Relaxed structures: CdMnSe2

Biaxial strain was applied to CdMnSe2 in the (001) plane. Positive strain is tensile. Indices refer to the conventional cell of the ordered crystal (Cm). On the cubic axes of the simpler crystal in which Mn and Cd aren't told apart, (001) is of the type {111}. The atoms and the rest of the lattice relaxed, so that the only stress is the imposed one.

CdMnSe2 (Cm), -1.6% biaxial strain in the (001) plane, spin-polarized, relaxed in r2SCAN (VASP):
{"group": "Cm", "cell": {"a": 7.207, "b": 4.191, "c": 7.432, "beta": 108.83}, "sites": [["Cd", "2a", 0.0019, 0, 0.0072], ["Mn", "2a", 0.0005, 0.5, 0.4995], ["Se", "2a", 0.1183, 0.5, 0.8592], ["Se", "2a", 0.1293, 0, 0.384]]}

CdMnSe2 (Cm), -1.6% biaxial strain in the (001) plane, spin-polarized, relaxed in PBEsol (VASP):
{"group": "Cm", "cell": {"a": 7.066, "b": 4.143, "c": 7.329, "beta": 108.71}, "sites": [["Cd", "2a", 0.0046, 0, 0.0091], ["Mn", "2a", 0.4984, 0, 0.4981], ["Se", "2a", 0.1174, 0.5, 0.8551], ["Se", "2a", 0.1296, 0, 0.3878]]}

CdMnSe2 (Cm), -0.8% biaxial strain in the (001) plane, spin-polarized, relaxed in r2SCAN (VASP):
{"group": "Pm", "cell": {"a": 7.266, "b": 4.225, "c": 7.39, "beta": 109.15}, "sites": [["Cd", "1a", 0.0014, 0, 0.0056], ["Cd", "1b", 0.5014, 0.5, 0.0056], ["Mn", "1a", 0.5, 0, 0.4978], ["Mn", "1b", 0, 0.5, 0.4977], ["Se", "1a", 0.1299, 0, 0.3859], ["Se", "1a", 0.6188, 0, 0.8608], ["Se", "1b", 0.1187, 0.5, 0.8608], ["Se", "1b", 0.6298, 0.5, 0.3859]]}

CdMnSe2 (Cm), -0.8% biaxial strain in the (001) plane, spin-polarized, relaxed in PBEsol (VASP):
{"group": "Cm", "cell": {"a": 7.124, "b": 4.177, "c": 7.284, "beta": 109.02}, "sites": [["Cd", "2a", 0.0041, 0, 0.0074], ["Mn", "2a", 0.4978, 0, 0.4961], ["Se", "2a", 0.1179, 0.5, 0.8567], ["Se", "2a", 0.1302, 0, 0.3898]]}

CdMnSe2 (Cm), +0.8% biaxial strain in the (001) plane, spin-polarized, relaxed in r2SCAN (VASP):
{"group": "Cm", "cell": {"a": 7.383, "b": 4.293, "c": 7.307, "beta": 109.65}, "sites": [["Cd", "2a", 0.001, 0, 0.0022], ["Mn", "2a", 0.4982, 0, 0.4948], ["Se", "2a", 0.1205, 0.5, 0.8639], ["Se", "2a", 0.1303, 0, 0.3891]]}

CdMnSe2 (Cm), +0.8% biaxial strain in the (001) plane, spin-polarized, relaxed in PBEsol (VASP):
{"group": "Cm", "cell": {"a": 7.238, "b": 4.244, "c": 7.193, "beta": 109.56}, "sites": [["Cd", "2a", 0.0025, 0, 0.0041], ["Mn", "2a", 0.4971, 0, 0.4923], ["Se", "2a", 0.1186, 0.5, 0.8598], ["Se", "2a", 0.1318, 0, 0.3938]]}

CdMnSe2 (Cm), +1.6% biaxial strain in the (001) plane, spin-polarized, relaxed in r2SCAN (VASP):
{"group": "Cm", "cell": {"a": 7.441, "b": 4.327, "c": 7.269, "beta": 109.93}, "sites": [["Cd", "2a", 0.4993, 0.5, 0.0005], ["Mn", "2a", 0.4989, 0, 0.4935], ["Se", "2a", 0.1201, 0.5, 0.8654], ["Se", "2a", 0.1316, 0, 0.3907]]}

CdMnSe2 (Cm), +1.6% biaxial strain in the (001) plane, spin-polarized, relaxed in PBEsol (VASP):
{"group": "Cm", "cell": {"a": 7.296, "b": 4.278, "c": 7.15, "beta": 109.83}, "sites": [["Cd", "2a", 0.0018, 0, 0.0024], ["Mn", "2a", 0.4965, 0, 0.4905], ["Se", "2a", 0.1192, 0.5, 0.8613], ["Se", "2a", 0.1325, 0, 0.3957]]}

CdMnSe2 (Cm), +1.6% biaxial strain in the (001) plane, other dimensions held, spin-polarized, relaxed in r2SCAN (VASP):
{"group": "Cm", "cell": {"a": 7.441, "b": 4.327, "c": 7.358, "beta": 109.69}, "sites": [["Cd", "2a", 0.0002, 0, 0.0018], ["Mn", "2a", 0.499, 0, 0.495], ["Se", "2a", 0.1201, 0.5, 0.8643], ["Se", "2a", 0.1306, 0, 0.3888]]}

CdMnSe2 (Cm), +1.6% biaxial strain in the (001) plane, other dimensions held, spin-polarized, relaxed in PBEsol (VASP):
{"group": "Cm", "cell": {"a": 7.296, "b": 4.278, "c": 7.252, "beta": 109.58}, "sites": [["Cd", "2a", 0.0021, 0, 0.0034], ["Mn", "2a", 0.4975, 0, 0.4933], ["Se", "2a", 0.1188, 0.5, 0.8604], ["Se", "2a", 0.1316, 0, 0.3929]]}
